Crystal record: Sc5InN6 (Cmmm)

The starting structure is that of ScN (Fm-3m), with 1/6 of the Sc replaced by In in one ordered arrangement.

Structure relaxed by PBEsol in the program Quantum ESPRESSO. Relaxed separately: the machine-learned potential MACE-MPA-0.

Computing times, on virtual CPUs of a shared server
Method | k-points | One run
PBEsol (Quantum ESPRESSO) | 6×6×5 | 2.9 min on 8 CPUs
MACE-MPA-0 | n/a | under 1 s on 1 CPU
One run is the wall time to compute the 12-atom cell from scratch, at fixed geometry with those k-points, plus any analysis of its bands, orbitals and charges, which differs between methods.

{"space_group": "Cmmm (No. 65)", "abc_angstrom": [4.497, 13.511, 4.496], "angles": [90, 90, 90], "sites": [["N", "2d", 0, 0, 0.5], ["N", "4j", 0, 0.3275, 0.5], ["N", "2b", 0, 0.5, 0], ["N", "4i", 0, 0.1652, 0], ["Sc", "4i", 0, 0.3332, 0], ["Sc", "2a", 0, 0, 0], ["Sc", "4j", 0, 0.167, 0.5], ["In", "2c", 0, 0.5, 0.5]]}

Sc has 6 N at 2.17 to 2.27 Å; In has 6 N at 2.25 to 2.33 Å.

Method | Band gap (eV) | Formation energy (eV/atom) | Volume per atom (Å³) | Bulk modulus (GPa)
PBEsol | 0.25 | −1.701 | 11.38 | n/a
MACE-MPA-0 | n/a | −1.581 | 11.70 | 187

At 0 K, MACE-MPA-0 finds no imaginary vibration in a supercell of 24 atoms.